Relaxed structures: In4GaAs5

Films of In4GaAs5 with (100) faces were cut to different thicknesses. Each has the bulk's composition, and bare surfaces. Indices refer to the conventional cell of the ordered crystal (I-4m2). On the cubic axes of the simpler crystal in which Ga and In aren't told apart, (100) is of the type {110}. The in-plane lattice was held at the bulk's, and all atoms relaxed.

In4GaAs5 (I-4m2), relaxed in HSE06:
{"group": "I-4m2", "cell": {"a": 4.258, "c": 30.158}, "sites": [["As", "2a", 0, 0, 0], ["As", "4e", 0, 0, 0.2056], ["As", "4e", 0, 0, 0.3973], ["Ga", "2c", 0, 0.5, 0.25], ["In", "4f", 0, 0.5, 0.0513], ["In", "4f", 0, 0.5, 0.654]]}

In4GaAs5 (I-4m2), relaxed in PBEsol:
{"group": "I-4m2", "cell": {"a": 4.245, "c": 30.013}, "sites": [["As", "2a", 0, 0, 0], ["As", "4e", 0, 0, 0.2059], ["As", "4e", 0, 0, 0.3972], ["Ga", "2c", 0, 0.5, 0.25], ["In", "4f", 0, 0.5, 0.0514], ["In", "4f", 0, 0.5, 0.6542]]}

The (100) surface of In4GaAs5 (I-4m2), 4.2 Å film, relaxed in HSE06:
20
Lattice="4.2578 0 0 0 30.1579 0 0 0 15.1228" pbc="T T F"
As 2.129 2.834 6.207
As 2.129 14.873 6.167
As 2.129 21.007 6.239
As 2.129 26.92 6.198
As 2.129 8.664 6.354
In 0 13.778 7.213
In 0 25.791 7.196
In 0 1.749 7.264
Ga 0 7.73 7.296
In 0 19.904 7.269
Ga 2.129 22.809 7.827
In 2.129 4.826 7.854
In 2.129 10.712 7.926
In 2.129 16.828 7.859
In 2.129 28.857 7.91
As 0 23.743 8.769
As 0 5.928 8.883
As 0 11.841 8.925
As 0 17.913 8.916
As 0 29.952 8.956

The (100) surface of In4GaAs5 (I-4m2), 4.2 Å film, relaxed in PBEsol:
20
Lattice="4.2454 0 0 0 30.0133 0 0 0 15.1228" pbc="T T F"
As 2.123 2.833 6.196
As 2.123 14.804 6.167
As 2.123 20.912 6.219
As 2.123 26.77 6.203
As 2.123 8.599 6.328
In 0 13.717 7.229
In 0 25.659 7.23
In 0 1.757 7.27
Ga 0 7.689 7.298
In 0 19.822 7.27
Ga 2.123 22.696 7.825
In 2.123 4.815 7.853
In 2.123 10.652 7.893
In 2.123 16.763 7.852
In 2.123 28.724 7.894
As 0 23.606 8.794
As 0 5.906 8.904
As 0 11.764 8.92
As 0 17.84 8.926
As 0 29.811 8.956

The (100) surface of In4GaAs5 (I-4m2), 4.2 Å film, relaxed in r2SCAN:
20
Lattice="4.2555 0 0 0 30.1514 0 0 0 15.1228" pbc="T T F"
As 2.128 2.837 6.207
As 2.128 14.872 6.166
As 2.128 21.008 6.241
As 2.128 26.909 6.204
As 2.128 8.649 6.355
In 0 13.778 7.215
In 0 25.782 7.207
In 0 1.754 7.267
Ga 0 7.725 7.297
In 0 19.905 7.27
Ga 2.128 22.801 7.826
In 2.128 4.829 7.852
In 2.128 10.707 7.916
In 2.128 16.829 7.856
In 2.128 28.853 7.908
As 0 23.725 8.768
As 0 5.933 8.882
As 0 11.833 8.919
As 0 17.913 8.916
As 0 29.947 8.957

The (100) surface of In4GaAs5 (I-4m2), 6.4 Å film, relaxed in HSE06:
30
Lattice="4.2578 0 0 0 30.1579 0 0 0 17.2456" pbc="T T F"
As 2.129 3.117 6.218
As 2.129 15.105 6.219
As 2.129 27.122 6.22
As 2.129 8.869 6.275
As 2.129 21.325 6.345
In 0 1.755 6.85
In 0 13.744 6.848
Ga 0 7.735 6.932
In 0 19.926 6.882
In 0 25.76 6.85
In 2.129 4.336 8.623
As 0 5.944 8.623
In 2.129 10.184 8.623
As 0 11.785 8.623
In 2.129 16.33 8.623
As 0 17.936 8.623
Ga 2.129 22.385 8.623
As 0 23.793 8.623
In 2.129 28.347 8.623
As 0 29.953 8.623
Ga 0 7.735 10.313
In 0 1.755 10.396
In 0 13.744 10.398
In 0 19.926 10.364
In 0 25.76 10.395
As 2.129 21.325 10.9
As 2.129 3.117 11.027
As 2.129 8.869 10.971
As 2.129 15.105 11.026
As 2.129 27.122 11.026

The (100) surface of In4GaAs5 (I-4m2), 6.4 Å film, relaxed in PBEsol:
30
Lattice="4.2454 0 0 0 30.0133 0 0 0 17.2456" pbc="T T F"
As 2.123 3.118 6.214
As 2.123 15.038 6.216
As 2.123 27.005 6.216
As 2.123 8.827 6.27
As 2.123 21.239 6.345
In 0 1.759 6.87
Ga 0 7.702 6.947
In 0 13.679 6.869
In 0 19.839 6.903
In 0 25.647 6.871
In 2.123 4.297 8.623
As 0 5.907 8.623
In 2.123 10.103 8.623
As 0 11.706 8.623
In 2.123 16.227 8.623
As 0 17.835 8.623
Ga 2.123 22.259 8.623
As 0 23.666 8.623
In 2.123 28.192 8.623
As 0 29.8 8.623
Ga 0 7.702 10.299
In 0 19.839 10.343
In 0 1.759 10.376
In 0 13.679 10.376
In 0 25.647 10.374
As 2.123 21.239 10.901
As 2.123 3.118 11.031
As 2.123 8.827 10.976
As 2.123 15.038 11.029
As 2.123 27.005 11.03

The (100) surface of In4GaAs5 (I-4m2), 6.4 Å film, relaxed in r2SCAN:
30
Lattice="4.2555 0 0 0 30.1514 0 0 0 17.2456" pbc="T T F"
As 2.128 3.124 6.216
As 2.128 15.101 6.217
As 2.128 27.117 6.217
As 2.128 8.857 6.273
As 2.128 21.33 6.349
In 0 1.76 6.849
In 0 13.738 6.847
In 0 25.754 6.848
Ga 0 7.732 6.932
In 0 19.927 6.882
In 2.128 4.337 8.623
As 0 5.95 8.623
In 2.128 10.169 8.623
As 0 11.774 8.623
In 2.128 16.322 8.623
As 0 17.931 8.623
Ga 2.128 22.38 8.623
As 0 23.784 8.623
In 2.128 28.337 8.623
As 0 29.948 8.623
Ga 0 7.732 10.313
In 0 1.76 10.397
In 0 13.738 10.398
In 0 19.927 10.364
In 0 25.754 10.398
As 2.128 21.33 10.897
As 2.128 3.124 11.029
As 2.128 8.857 10.973
As 2.128 15.101 11.028
As 2.128 27.117 11.028

The (100) surface of In4GaAs5 (I-4m2), 8.5 Å film, relaxed in HSE06:
40
Lattice="4.2578 0 0 0 30.1579 0 0 0 19.3684" pbc="T T F"
As 2.129 15.079 6.132
As 2.129 3.121 6.221
As 2.129 27.112 6.185
As 2.129 8.82 6.266
As 2.129 21.349 6.323
In 0 13.801 6.932
In 0 1.832 7.012
In 0 20.016 7.012
In 0 25.821 6.968
Ga 0 7.768 7.06
In 2.129 16.445 8.405
In 2.129 4.465 8.504
In 2.129 10.303 8.469
Ga 2.129 22.501 8.505
In 2.129 28.465 8.462
As 0 17.997 8.65
As 0 11.861 8.671
As 0 23.857 8.682
As 0 30.02 8.72
As 0 6.025 8.768
As 2.129 14.941 10.649
As 2.129 21.104 10.601
As 2.129 2.918 10.719
As 2.129 8.778 10.686
As 2.129 26.94 10.698
Ga 0 7.422 10.863
In 0 13.386 10.906
In 0 19.544 10.865
In 0 25.382 10.899
In 0 1.366 10.964
Ga 2.129 22.847 12.308
In 2.129 4.937 12.356
In 2.129 10.742 12.4
In 2.129 16.911 12.357
In 2.129 28.88 12.437
As 0 6.27 13.045
As 0 18.2 13.148
As 0 23.899 13.102
As 0 0 13.236
As 0 12.033 13.183

The (100) surface of In4GaAs5 (I-4m2), 8.5 Å film, relaxed in PBEsol:
40
Lattice="4.2454 0 0 0 30.0133 0 0 0 19.3684" pbc="T T F"
As 2.123 15.019 6.137
As 2.123 3.111 6.215
As 2.123 26.977 6.185
As 2.123 8.785 6.259
As 2.123 21.255 6.337
In 0 1.835 7.037
In 0 13.749 6.963
In 0 25.7 7.001
Ga 0 7.747 7.07
In 0 19.929 7.054
In 2.123 16.356 8.416
In 2.123 4.443 8.497
In 2.123 10.244 8.469
Ga 2.123 22.385 8.518
In 2.123 28.315 8.462
As 0 11.796 8.68
As 0 17.902 8.674
As 0 23.728 8.699
As 0 29.865 8.724
As 0 5.997 8.764
As 2.123 14.858 10.645
As 2.123 21.004 10.605
As 2.123 2.896 10.695
As 2.123 8.722 10.67
As 2.123 26.803 10.688
Ga 0 7.378 10.85
In 0 13.308 10.907
In 0 19.45 10.872
In 0 25.251 10.9
In 0 1.35 10.953
In 2.123 4.922 12.315
In 2.123 16.841 12.331
Ga 2.123 22.754 12.299
In 2.123 10.693 12.368
In 2.123 28.756 12.406
As 0 6.248 13.032
As 0 23.792 13.11
As 0 0.012 13.231
As 0 11.97 13.184
As 0 18.118 13.153

The (100) surface of In4GaAs5 (I-4m2), 8.5 Å film, relaxed in r2SCAN:
40
Lattice="4.2555 0 0 0 30.1514 0 0 0 19.3684" pbc="T T F"
As 2.128 15.082 6.134
As 2.128 3.126 6.217
As 2.128 27.102 6.183
As 2.128 8.81 6.264
As 2.128 21.355 6.334
In 0 13.801 6.932
In 0 1.836 7.009
In 0 20.017 7.017
In 0 25.81 6.966
Ga 0 7.767 7.057
In 2.128 16.438 8.411
In 2.128 4.468 8.502
In 2.128 10.294 8.468
Ga 2.128 22.496 8.514
In 2.128 28.452 8.462
As 0 11.855 8.667
As 0 17.994 8.653
As 0 23.846 8.684
As 0 30.01 8.713
As 0 6.03 8.762
As 2.128 21.106 10.607
As 2.128 2.918 10.716
As 2.128 8.77 10.685
As 2.128 14.935 10.655
As 2.128 26.931 10.701
Ga 0 7.42 10.854
In 0 13.376 10.906
In 0 19.543 10.866
In 0 25.37 10.9
In 0 1.363 10.957
Ga 2.128 22.842 12.312
In 2.128 4.941 12.351
In 2.128 10.734 12.402
In 2.128 16.912 12.36
In 2.128 28.877 12.436
As 0 6.28 13.034
As 0 23.886 13.104
As 0 0.007 13.235
As 0 12.026 13.186
As 0 18.202 13.151
